Crystal record: Na2SrGeS4 (I-42m)

This crystal was modelled from Li2SrGeS4 (I-42m) by replacing Li by Na.

Method
PBEsol: plane-wave DFT (VASP), gave the structure
r2SCAN0: hybrid DFT (VASP), at the PBEsol geometry
PET-OMAD-S: machine-learned potential, relaxed for itself

Computing times, on virtual CPUs of a shared Intel Xeon server
Method | k-points | One run
PBEsol (VASP) | 5×5×5 | not given
r2SCAN (GPAW) | 5×5×5 | 3 min on 2 CPUs
r2SCAN0 (VASP) | 3×3×3 | not given
PET-OMAD-S | n/a | under 1 s on 1 CPU
One run is the wall time to compute the 8-atom cell from scratch, at fixed geometry with those k-points, plus any analysis of its bands, orbitals and charges, which differs between methods.

A machine-learned potential finds that this structure, once disturbed, distorts and gains at least 6 meV per atom. The r2SCAN0 k-mesh misses a band edge, which was reached by a step of 0.71 eV along the PBEsol bands. The formation energy's elemental references include the S8 molecule.

Properties
Property | Method and value
Band gap (eV) | PBEsol gives 2.47, r2SCAN0 gives 4.68
Formation energy (eV/atom) | PBEsol gives −1.164, PET-OMAD-S gives −1.167
Volume per atom (Å³) | PBEsol gives 23.60, PET-OMAD-S gives 23.61
Harmonic-mean electron mass (m_e) | PBEsol gives 0.508
Harmonic-mean hole mass (m_e) | PBEsol gives 1.23
Long-wavelength refractive index | PBEsol gives 2.14

In PBEsol the gap is direct; the valence edge is mainly S p; the conduction edge is mainly Ge s and S p.

Stability
At 0 K, PBEsol finds it unstable against strain.

Structure
The crystal is tetragonal (I-42m). Its primitive cell in fractional coordinates:
a, b, c = 6.261, 6.261, 6.261 Å; α, β, γ = 110.32°, 110.32°, 107.79°
Na 0.75 0.25 0.5
Na 0.25 0.75 0.5
S 0.1476 0.5093 0
S 0.4907 0.4907 0.6383
S 0.5093 0.1476 0
S 0.8524 0.8524 0.3617
Ge 0.5 0.5 0
Sr 0 0 0

Ge has 4 S at 2.22 Å.